Computed properties of Hf2ZrC2N (P3m1)

The starting structure is that of HfC (Fm-3m), with 1/3 of the C replaced by N and 1/3 of the Hf replaced by Zr in one ordered arrangement.

The geometry is from PBE (VASP, 520 eV cutoff) under symmetry constraints. Values from the machine-learned potential PET-OMat-S follow a separate relaxation.

Computing times, on virtual CPUs of a shared server
Method | k-points | One run
PBE (VASP) | 13×13×5 | 95 s on 1 CPU
SCAN (VASP) | 13×13×5 | 6.9 min on 1 CPU
PET-OMat-S | n/a | under 1 s on 1 CPU
One run is the wall time to compute the 6-atom cell from scratch, at fixed geometry with those k-points, plus any analysis of its bands, orbitals and charges, which differs between methods.

The density of states is a broadened average over interpolated bands, and can be 20% or more from the value at the Fermi level itself. The formation energy's elemental references include diamond-cubic C.

The crystal is trigonal, P3m1 (No. 156), with a = 3.278 Å, c = 8.025 Å. Its sites are C 1b (1/3, 2/3, 0.832), 1c (2/3, 1/3, 0.172); N 1a (0, 0, 0.496); Zr 1c (2/3, 1/3, 0.671); Hf 1a (0, 0, 0.001), 1b (1/3, 2/3, 0.329).

Formation energy (eV/atom): PBE gives −1.298, PET-OMat-S gives −1.316
Volume per atom (Å³): PBE gives 12.44, PET-OMat-S gives 12.43
Bulk modulus (GPa): PET-OMat-S gives 236
Density of states at E_F (states/eV per atom): PBE gives 0.17

It has no band gap in PBE, and the states at the Fermi level are mainly Hf d and Zr d.

At 0 K, PET-OMat-S finds no imaginary vibration in a supercell of 24 atoms.